Relaxed structures: WMoRh2

In WMoRh2, every Rh atom was replaced by Ru or Pt. Each began in the structure of WMoRh2, and the atoms and the lattice relaxed within its symmetry.

WMoRh2 (Pmmm), relaxed in PBEsol (our DFT code):
{"group": "Pmmm", "cell": {"a": 2.721, "b": 3.877, "c": 5.441}, "sites": [["Mo", "1c", 0, 0, 0.5], ["Rh", "2t", 0.5, 0.5, 0.2503], ["W", "1a", 0, 0, 0]]}

WMoRh2 (Pmmm), relaxed in rev-vdW-DF2 (VASP):
{"group": "Pmmm", "cell": {"a": 2.733, "b": 3.899, "c": 5.467}, "sites": [["Mo", "1c", 0, 0, 0.5], ["Rh", "2t", 0.5, 0.5, 0.25], ["W", "1a", 0, 0, 0]]}

WMoRh2 (Pmmm), relaxed in vdW-DF2 (VASP):
{"group": "Pmmm", "cell": {"a": 2.813, "b": 4.021, "c": 5.627}, "sites": [["Mo", "1c", 0, 0, 0.5], ["Rh", "2t", 0.5, 0.5, 0.2499], ["W", "1a", 0, 0, 0]]}

WMoRh2 (Pmmm), relaxed in LAK (VASP):
{"group": "Pmmm", "cell": {"a": 2.762, "b": 3.958, "c": 5.527}, "sites": [["Mo", "1c", 0, 0, 0.5], ["Rh", "2t", 0.5, 0.5, 0.2488], ["W", "1a", 0, 0, 0]]}

WMoRh2 (Pmmm), relaxed in HSE06 (our DFT code):
{"group": "Pmmm", "cell": {"a": 2.717, "b": 3.88, "c": 5.442}, "sites": [["Mo", "1c", 0, 0, 0.5], ["Rh", "2t", 0.5, 0.5, 0.2504], ["W", "1a", 0, 0, 0]]}

WMoRh2 (Pmmm), relaxed in HISS (our DFT code):
{"group": "Pmmm", "cell": {"a": 2.71, "b": 3.87, "c": 5.424}, "sites": [["Mo", "1c", 0, 0, 0.5], ["Rh", "2t", 0.5, 0.5, 0.2505], ["W", "1a", 0, 0, 0]]}

WMoRu2 (Pmmm), relaxed in rev-vdW-DF2 (VASP):
{"group": "Pmmm", "cell": {"a": 2.772, "b": 3.809, "c": 5.546}, "sites": [["Mo", "1c", 0, 0, 0.5], ["Ru", "2t", 0.5, 0.5, 0.2499], ["W", "1a", 0, 0, 0]]}

WMoRu2 (Pmmm), relaxed in LAK (VASP):
{"group": "Pmmm", "cell": {"a": 2.808, "b": 3.84, "c": 5.623}, "sites": [["Mo", "1c", 0, 0, 0.5], ["Ru", "2t", 0.5, 0.5, 0.2481], ["W", "1a", 0, 0, 0]]}

WMoRu2 (Pmmm), relaxed in HSE06 (our DFT code):
{"group": "Pmmm", "cell": {"a": 2.775, "b": 3.759, "c": 5.534}, "sites": [["Mo", "1c", 0, 0, 0.5], ["Ru", "2t", 0.5, 0.5, 0.2504], ["W", "1a", 0, 0, 0]]}

WMoRu2 (Pmmm), relaxed in HISS (our DFT code):
{"group": "Pmmm", "cell": {"a": 2.795, "b": 3.699, "c": 5.538}, "sites": [["Mo", "1c", 0, 0, 0.5], ["Ru", "2t", 0.5, 0.5, 0.2503], ["W", "1a", 0, 0, 0]]}

WMoPt2 (Pmmm), relaxed in rev-vdW-DF2 (VASP):
{"group": "Pmmm", "cell": {"a": 2.718, "b": 4.125, "c": 5.439}, "sites": [["Mo", "1c", 0, 0, 0.5], ["Pt", "2t", 0.5, 0.5, 0.2502], ["W", "1a", 0, 0, 0]]}

WMoPt2 (Pmmm), relaxed in vdW-DF2 (VASP):
{"group": "Pmmm", "cell": {"a": 2.808, "b": 4.247, "c": 5.619}, "sites": [["Mo", "1c", 0, 0, 0.5], ["Pt", "2t", 0.5, 0.5, 0.2501], ["W", "1a", 0, 0, 0]]}

WMoPt2 (Pmmm), relaxed in LAK (VASP):
{"group": "Pmmm", "cell": {"a": 2.734, "b": 4.172, "c": 5.473}, "sites": [["Mo", "1c", 0, 0, 0.5], ["Pt", "2t", 0.5, 0.5, 0.2497], ["W", "1a", 0, 0, 0]]}

WMoPt2 (Pmmm), relaxed in HSE06 (our DFT code):
{"group": "Pmmm", "cell": {"a": 2.699, "b": 4.137, "c": 5.388}, "sites": [["Mo", "1c", 0, 0, 0.5], ["Pt", "2t", 0.5, 0.5, 0.2507], ["W", "1a", 0, 0, 0]]}

WMoPt2 (Pmmm), relaxed in HISS (our DFT code):
{"group": "Pmmm", "cell": {"a": 2.682, "b": 4.148, "c": 5.359}, "sites": [["Mo", "1c", 0, 0, 0.5], ["Pt", "2t", 0.5, 0.5, 0.2505], ["W", "1a", 0, 0, 0]]}

WMoPt2 (Pmmm), held on the lattice of WMoRh2, relaxed in r2SCAN (our DFT code):
{"group": "Pmmm", "cell": {"a": 2.733, "b": 3.899, "c": 5.465}, "sites": [["Mo", "1c", 0, 0, 0.5], ["Pt", "2t", 0.5, 0.5, 0.2504], ["W", "1a", 0, 0, 0]]}

WMoPt2 (Pmmm), held on the lattice of WMoRh2, relaxed in PBEsol (our DFT code):
{"group": "Pmmm", "cell": {"a": 2.721, "b": 3.877, "c": 5.441}, "sites": [["Mo", "1c", 0, 0, 0.5], ["Pt", "2t", 0.5, 0.5, 0.2504], ["W", "1a", 0, 0, 0]]}

WMoPt2 (Pmmm), held on the lattice of WMoRh2, relaxed in rev-vdW-DF2 (VASP):
{"group": "Pmmm", "cell": {"a": 2.733, "b": 3.899, "c": 5.467}, "sites": [["Mo", "1c", 0, 0, 0.5], ["Pt", "2t", 0.5, 0.5, 0.2503], ["W", "1a", 0, 0, 0]]}

WMoPt2 (Pmmm), held on the lattice of WMoRh2, relaxed in LAK (VASP):
{"group": "Pmmm", "cell": {"a": 2.762, "b": 3.958, "c": 5.527}, "sites": [["Mo", "1c", 0, 0, 0.5], ["Pt", "2t", 0.5, 0.5, 0.2495], ["W", "1a", 0, 0, 0]]}

WMoPt2 (Pmmm), held on the lattice of WMoRh2, relaxed in HSE06 (our DFT code):
{"group": "Pmmm", "cell": {"a": 2.717, "b": 3.88, "c": 5.442}, "sites": [["Mo", "1c", 0, 0, 0.5], ["Pt", "2t", 0.5, 0.5, 0.251], ["W", "1a", 0, 0, 0]]}

WMoPt2 (Pmmm), held on the lattice of WMoRh2, relaxed in HISS (our DFT code):
{"group": "Pmmm", "cell": {"a": 2.71, "b": 3.869, "c": 5.425}, "sites": [["Mo", "1c", 0, 0, 0.5], ["Pt", "2t", 0.5, 0.5, 0.2511], ["W", "1a", 0, 0, 0]]}
